Relaxed structures: InGa2N3

One point defect at a time was put into InGa2N3: Ga vacancy; In vacancy. The perfect cell has 30 atoms. Its lattice was held, and the atoms relaxed.

A neutral Ga vacancy in InGa2N3 (I-4m2), 30-atom cell, spin-polarized, relaxed in PBEsol (VASP):
29
Lattice="0 -2.321 6.9631 0 -6.9631 -2.321 7.0376 2.321 4.6421" pbc="T T T"
In 0 -6.951 -0.022
Ga 2.439 -4.608 -0.001
N 3.507 -3.445 1.145
N 1.378 -5.803 1.161
N 1.356 -1.163 1.155
Ga 2.439 -6.997 2.323
In 0 -4.654 2.343
Ga 4.606 -4.622 2.271
Ga 2.417 -2.321 2.321
N 3.383 -5.656 3.322
N 5.679 -3.508 3.434
N 1.37 -8.131 3.491
N 1.356 -3.479 3.487
N 3.507 -1.197 3.497
In 0.011 -6.963 4.642
Ga 4.596 -2.373 4.613
In 7.031 0.009 4.642
Ga 2.443 -4.645 4.658
N 5.815 -1.35 5.629
N 1.37 -5.795 5.793
N 3.51 -3.482 5.803
N 5.815 -5.614 5.976
Ga 2.443 -2.318 6.948
Ga 4.596 -4.591 6.992
N 5.679 -3.455 8.172
N 3.383 -1.307 8.283
Ga 4.606 -2.341 9.334
In 7.031 -0.009 9.284
N 5.677 -1.161 10.445

A neutral In vacancy in InGa2N3 (I-4m2), 30-atom cell, spin-polarized, relaxed in PBEsol (VASP):
{"group": "I-4", "cell": {"a": 7.34, "c": 14.075}, "sites": [["Ga", "4f", 0, 0.5, 0.0782], ["Ga", "8g", 0.0965, 0.7998, 0.9225], ["Ga", "8g", 0.1026, 0.7992, 0.5767], ["In", "8g", 0.1142, 0.8041, 0.2492], ["N", "2b", 0, 0, 0.5], ["N", "4e", 0, 0, 0.1539], ["N", "8g", 0.0949, 0.2972, 0.3457], ["N", "8g", 0.1006, 0.2986, 0.0012], ["N", "8g", 0.1015, 0.2959, 0.6466]]}
